Crystal record: WFe2Al (P4/mmm)

The starting structure is a calculated one from the Open Quantum Materials Database.

Our DFT code relaxed the cell in r2SCAN, with our DFT code's soft PAW datasets, plane waves to 500 eV, Gaussian smearing of 0.1 eV. That geometry also served for the hybrid HSE06 (our DFT code). A copy was also relaxed with PBEsol (our DFT code) and the machine-learned potential SevenNet-0.

Computing times, on virtual CPUs of a shared AMD EPYC server
Method | k-points | One run
r2SCAN (our DFT code) | 13×13×6 | 31 s on 1 CPU
r2SCAN (VASP) | 13×13×6 | not given
PBEsol (our DFT code) | 13×13×6 | 25 s on 1 CPU
r2SCAN+SOC (VASP) | 13×13×6 | not given
r2SCAN (our DFT code, second run) | 13×13×6 | 55 s on 1 CPU
MS-B86bl (VASP) | 13×13×6 | not given
HSE06 (our DFT code) | 12×12×6 | 51 s on 4 CPUs
HSEsol (our DFT code) | 12×12×6 | 41 s on 4 CPUs
SevenNet-0 | n/a | under 1 s on 1 CPU
PBEsol+DMFT (w2dynamics) | 12×12×6 | not given
One run is the wall time to compute the 4-atom cell from scratch, at fixed geometry with those k-points, plus any analysis of its bands, orbitals and charges, which differs between methods. DMFT's k-points and times are for primitive cells, which can have fewer atoms, and one run covers its bands and all the iterations of its loop.

The properties listed below are for a state with no moment on Fe. HSE06 tends to make a metal's bands too wide and its moments too large, so a GGA is often nearer to measurement. The density of states is a broadened average over interpolated bands, and can be 20% or more from the value at the Fermi level itself.

The crystal is tetragonal (P4/mmm). Its primitive cell in fractional coordinates:
a, b, c = 2.86, 2.86, 5.958 Å; α, β, γ = 90°, 90°, 90°
Al 0.5 0.5 0.5
Fe 0 0 0.2591
Fe 0 0 0.7409
W 0.5 0.5 0

Property | Method and value
Formation energy (eV/atom) | r2SCAN gives 0.075, PBEsol gives −0.206, SevenNet-0 gives −0.212
Volume per atom (Å³) | r2SCAN gives 12.18, PBEsol gives 12.09, SevenNet-0 gives 13.08
Bulk modulus (GPa) | PBEsol gives 247, SevenNet-0 gives 167
Density of states at E_F (states/eV per atom) | r2SCAN gives 0.83, HSE06 gives 0.44, PBEsol gives 0.92
Shear modulus (GPa) | PBEsol gives 116, SevenNet-0 gives 27
Debye temperature from elasticity (K) | PBEsol gives 469, SevenNet-0 gives 231
Highest phonon at Γ (cm⁻¹) | PBEsol gives 368, SevenNet-0 gives 337

It has no band gap in r2SCAN, and the states at the Fermi level are mainly Fe d and W d. It has none in HSE06 or HSEsol either. Dynamical mean-field theory (PBEsol+DMFT in w2dynamics; U = 6.6 eV and J = 0.82 eV on Fe d) describes the paramagnet at 600 K. Such results depend on U and J. The paramagnet is a Fermi liquid. It has a mass enhancement of 1.5 and no large unscreened d moment.

At 0 K, PBEsol finds no imaginary vibration at the zone centre, though SevenNet-0 finds it unstable, with imaginary vibration in a supercell of 16 atoms (down to 72i cm⁻¹). In r2SCAN it is unstable against its elements.